Crystal record: K3Tl2AuO2Te (P-4m2)

K3Tl2AuO2Te was built from K5AuO2Te (P4/mmm) by replacing 40% of the K by Rb in an ordered pattern, then replacing Rb by Tl.

How was it computed?
Structure relaxed by HSE06 in our DFT code. Relaxed separately: r2SCAN (our DFT code) and the machine-learned potential SevenNet-0.

Computing times, on virtual CPUs of a shared AMD EPYC server
Method | k-points | One run
HSE06 (our DFT code) | 5×5×3 | 1.9 min on 2 CPUs
HSE06 (VASP) | 3×3×2 | not given
r2SCAN (our DFT code) | 5×5×3 | 46 s on 1 CPU
r2SCAN+D3(BJ)-ATM (our DFT code) | 5×5×3 | 41 s on 1 CPU
TM (VASP) | 5×5×3 | not given
HISS (our DFT code) | 3×3×2 | 91 s on 1 CPU
SevenNet-0 | n/a | under 1 s on 1 CPU
One run is the wall time to compute the 9-atom cell from scratch, at fixed geometry with those k-points, plus any analysis of its bands, orbitals and charges, which differs between methods. Semilocal runs correct the energies, forces and stresses of HSE06 (VASP) and HISS (our DFT code) for a coarse k-mesh, and a single run's time leaves them out.

A machine-learned potential finds that this structure, once disturbed, distorts and gains at least 10 meV per atom. Spin-orbit coupling is left out of the properties listed below, though the crystal holds Te and Tl.

Where are the atoms?
The crystal is tetragonal (P-4m2). Its primitive cell in extended XYZ format, in Å:
9
Lattice="5.3992 0 0 0 5.3992 0 0 0 9.1745" pbc="T T T"
O 0 0 2.586
O 0 0 6.589
K 0 0 0
K 0 2.7 6.673
K 2.7 0 2.501
Tl 0 2.7 2.371
Tl 2.7 0 6.803
Te 2.7 2.7 0
Au 0 0 4.587

What does the calculation predict?
Property | Method and value
Band gap (eV) | HSE06 gives 1.42, r2SCAN gives 0.85
Formation energy (eV/atom) | HSE06 gives −0.771, r2SCAN gives −0.893, SevenNet-0 gives −0.864
Volume per atom (Å³) | HSE06 gives 29.72, r2SCAN gives 29.11, SevenNet-0 gives 29.69
Harmonic-mean electron mass (m_e) | HSE06 gives 0.531, r2SCAN gives 0.581

In HSE06 the gap is nearly direct. TM in the program VASP disagrees on the harmonic-mean electron mass, giving 0.777 m_e. LDA in the program GPAW disagrees on the volume per atom, giving 26.64 Å³.

What is known of its stability?
At 0 K, PBEsol in our DFT code finds it unstable, with imaginary vibration at the zone centre (down to 115i cm⁻¹).